Relaxed structures: Zn3PI3

A uniaxial stress strained Zn3PI3 along [100]. Positive strain is tensile. Indices refer to the conventional cell of the ordered crystal (Pm). The atoms and the rest of the lattice relaxed, so that the only stress is the imposed one.

Zn3PI3 (Pm), relaxed in r2SCAN+D4 (our DFT code):
{"group": "Pm", "cell": {"a": 6.875, "b": 4.121, "c": 7.285, "beta": 90.13}, "sites": [["I", "1a", 0.3792, 0, 0.9459], ["I", "1b", 0.3773, 0.5, 0.455], ["I", "1b", 0.875, 0.5, 0.789], ["P", "1a", 0.8795, 0, 0.295], ["Zn", "1a", 0.0029, 0, 0.0037], ["Zn", "1a", 0.5472, 0, 0.2678], ["Zn", "1b", 0.9731, 0.5, 0.4066]]}

Zn3PI3 (Pm), relaxed in LDA (CP2K):
{"group": "Pm", "cell": {"a": 6.775, "b": 4.065, "c": 7.153, "beta": 90.11}, "sites": [["I", "1a", 0.3814, 0, 0.9402], ["I", "1b", 0.3781, 0.5, 0.4589], ["I", "1b", 0.869, 0.5, 0.7884], ["P", "1a", 0.8802, 0, 0.2959], ["Zn", "1a", 0.0041, 0, 0.0018], ["Zn", "1a", 0.5457, 0, 0.2674], ["Zn", "1b", 0.9756, 0.5, 0.4104]]}

Zn3PI3 (Pm), -1.2% uniaxial strain along [100], relaxed in r2SCAN (our DFT code):
{"group": "Pm", "cell": {"a": 6.832, "b": 4.145, "c": 7.366, "beta": 90.11}, "sites": [["I", "1a", 0.3798, 0, 0.9487], ["I", "1b", 0.3781, 0.5, 0.4549], ["I", "1b", 0.877, 0.5, 0.789], ["P", "1a", 0.8801, 0, 0.2945], ["Zn", "1a", 0.0002, 0, 0.0039], ["Zn", "1a", 0.5457, 0, 0.2681], ["Zn", "1b", 0.9731, 0.5, 0.4039]]}

Zn3PI3 (Pm), -1.2% uniaxial strain along [100], relaxed in PBEsol (our DFT code):
{"group": "Pm", "cell": {"a": 6.75, "b": 4.107, "c": 7.246, "beta": 90.06}, "sites": [["I", "1a", 0.3821, 0, 0.9424], ["I", "1b", 0.3788, 0.5, 0.4575], ["I", "1b", 0.8722, 0.5, 0.7886], ["P", "1a", 0.8808, 0, 0.2961], ["Zn", "1a", 0.0018, 0, 0.0022], ["Zn", "1a", 0.544, 0, 0.2672], ["Zn", "1b", 0.9745, 0.5, 0.409]]}

Zn3PI3 (Pm), -1.2% uniaxial strain along [100], relaxed in LDA (CP2K):
{"group": "Pm", "cell": {"a": 6.694, "b": 4.073, "c": 7.172, "beta": 90.1}, "sites": [["I", "1a", 0.3832, 0, 0.9398], ["I", "1b", 0.3797, 0.5, 0.4608], ["I", "1b", 0.8679, 0.5, 0.7878], ["P", "1a", 0.8815, 0, 0.2958], ["Zn", "1a", 0.0022, 0, 0.0009], ["Zn", "1a", 0.544, 0, 0.2678], ["Zn", "1b", 0.9757, 0.5, 0.4101]]}

Zn3PI3 (Pm), -2.4% uniaxial strain along [100], relaxed in r2SCAN (our DFT code):
{"group": "Pm", "cell": {"a": 6.749, "b": 4.152, "c": 7.391, "beta": 90.08}, "sites": [["I", "1a", 0.3815, 0, 0.9487], ["I", "1b", 0.3797, 0.5, 0.4568], ["I", "1b", 0.876, 0.5, 0.7888], ["P", "1a", 0.8814, 0, 0.2943], ["Zn", "1a", 0.5439, 0, 0.2684], ["Zn", "1a", 0.9978, 0, 0.0031], ["Zn", "1b", 0.9738, 0.5, 0.4029]]}

Zn3PI3 (Pm), -2.4% uniaxial strain along [100], relaxed in PBEsol (our DFT code):
{"group": "Pm", "cell": {"a": 6.668, "b": 4.114, "c": 7.265, "beta": 90.04}, "sites": [["I", "1a", 0.3839, 0, 0.9419], ["I", "1b", 0.3806, 0.5, 0.4593], ["I", "1b", 0.8711, 0.5, 0.7882], ["P", "1a", 0.8821, 0, 0.2961], ["Zn", "1a", 0.5421, 0, 0.2674], ["Zn", "1a", 0.9997, 0, 0.0015], ["Zn", "1b", 0.9746, 0.5, 0.4086]]}

Zn3PI3 (Pm), -2.4% uniaxial strain along [100], relaxed in LDA (CP2K):
{"group": "Pm", "cell": {"a": 6.613, "b": 4.08, "c": 7.193, "beta": 90.06}, "sites": [["I", "1a", 0.385, 0, 0.9393], ["I", "1b", 0.3814, 0.5, 0.4621], ["I", "1b", 0.8673, 0.5, 0.7876], ["P", "1a", 0.8827, 0, 0.2959], ["Zn", "1a", 0.0002, 0, 0.0004], ["Zn", "1a", 0.5422, 0, 0.2677], ["Zn", "1b", 0.9753, 0.5, 0.4099]]}

Zn3PI3 (Pm), -3.6% uniaxial strain along [100], relaxed in r2SCAN (our DFT code):
{"group": "Pm", "cell": {"a": 6.666, "b": 4.159, "c": 7.417, "beta": 90.05}, "sites": [["I", "1a", 0.3832, 0, 0.949], ["I", "1b", 0.3813, 0.5, 0.4587], ["I", "1b", 0.8754, 0.5, 0.7884], ["P", "1a", 0.8826, 0, 0.2941], ["Zn", "1a", 0.5419, 0, 0.2688], ["Zn", "1a", 0.9954, 0, 0.0023], ["Zn", "1b", 0.9742, 0.5, 0.4017]]}

Zn3PI3 (Pm), -3.6% uniaxial strain along [100], relaxed in PBEsol (our DFT code):
{"group": "Pm", "cell": {"a": 6.586, "b": 4.122, "c": 7.287, "beta": 90.01}, "sites": [["I", "1a", 0.3858, 0, 0.9416], ["I", "1b", 0.3824, 0.5, 0.461], ["I", "1b", 0.8705, 0.5, 0.7878], ["P", "1a", 0.8834, 0, 0.296], ["Zn", "1a", 0.5401, 0, 0.2675], ["Zn", "1a", 0.9976, 0, 0.0008], ["Zn", "1b", 0.9744, 0.5, 0.4082]]}

Zn3PI3 (Pm), -3.6% uniaxial strain along [100], relaxed in r2SCAN+D4 (our DFT code):
{"group": "Pm", "cell": {"a": 6.628, "b": 4.141, "c": 7.352, "beta": 90.05}, "sites": [["I", "1a", 0.3843, 0, 0.9457], ["I", "1b", 0.3819, 0.5, 0.4603], ["I", "1b", 0.8729, 0.5, 0.7877], ["P", "1a", 0.8833, 0, 0.2948], ["Zn", "1a", 0.5415, 0, 0.2686], ["Zn", "1a", 0.9961, 0, 0.0015], ["Zn", "1b", 0.9741, 0.5, 0.4044]]}

Zn3PI3 (Pm), -3.6% uniaxial strain along [100], relaxed in LDA (CP2K):
{"group": "Pm", "cell": {"a": 6.532, "b": 4.088, "c": 7.217, "beta": 90.02}, "sites": [["I", "1a", 0.3868, 0, 0.9395], ["I", "1b", 0.3833, 0.5, 0.4641], ["I", "1b", 0.8672, 0.5, 0.7869], ["P", "1a", 0.884, 0, 0.2957], ["Zn", "1a", 0.54, 0, 0.2681], ["Zn", "1a", 0.9977, 0, 0.9997], ["Zn", "1b", 0.9752, 0.5, 0.4091]]}

Zn3PI3 (Pm), -3.6% uniaxial strain along [100], other dimensions held, relaxed in r2SCAN (our DFT code):
{"group": "Pm", "cell": {"a": 6.666, "b": 4.139, "c": 7.348, "beta": 90.11}, "sites": [["I", "1a", 0.3834, 0, 0.9459], ["I", "1b", 0.3812, 0.5, 0.4595], ["I", "1b", 0.8732, 0.5, 0.7878], ["P", "1a", 0.8827, 0, 0.2948], ["Zn", "1a", 0.5425, 0, 0.2685], ["Zn", "1a", 0.997, 0, 0.0019], ["Zn", "1b", 0.9741, 0.5, 0.4047]]}

Zn3PI3 (Pm), -3.6% uniaxial strain along [100], other dimensions held, relaxed in PBEsol (our DFT code):
{"group": "Pm", "cell": {"a": 6.586, "b": 4.1, "c": 7.23, "beta": 90.07}, "sites": [["I", "1a", 0.3858, 0, 0.9391], ["I", "1b", 0.3824, 0.5, 0.4622], ["I", "1b", 0.8681, 0.5, 0.7876], ["P", "1a", 0.8835, 0, 0.2964], ["Zn", "1a", 0.5405, 0, 0.2672], ["Zn", "1a", 0.9988, 0, 0.0003], ["Zn", "1b", 0.975, 0.5, 0.4101]]}

Zn3PI3 (Pm), -3.6% uniaxial strain along [100], other dimensions held, relaxed in LDA (CP2K):
{"group": "Pm", "cell": {"a": 6.532, "b": 4.066, "c": 7.154, "beta": 90.1}, "sites": [["I", "1a", 0.3868, 0, 0.9367], ["I", "1b", 0.3832, 0.5, 0.4651], ["I", "1b", 0.8646, 0.5, 0.787], ["P", "1a", 0.884, 0, 0.2962], ["Zn", "1a", 0.5405, 0, 0.2678], ["Zn", "1a", 0.9991, 0, 0.9992], ["Zn", "1b", 0.976, 0.5, 0.411]]}
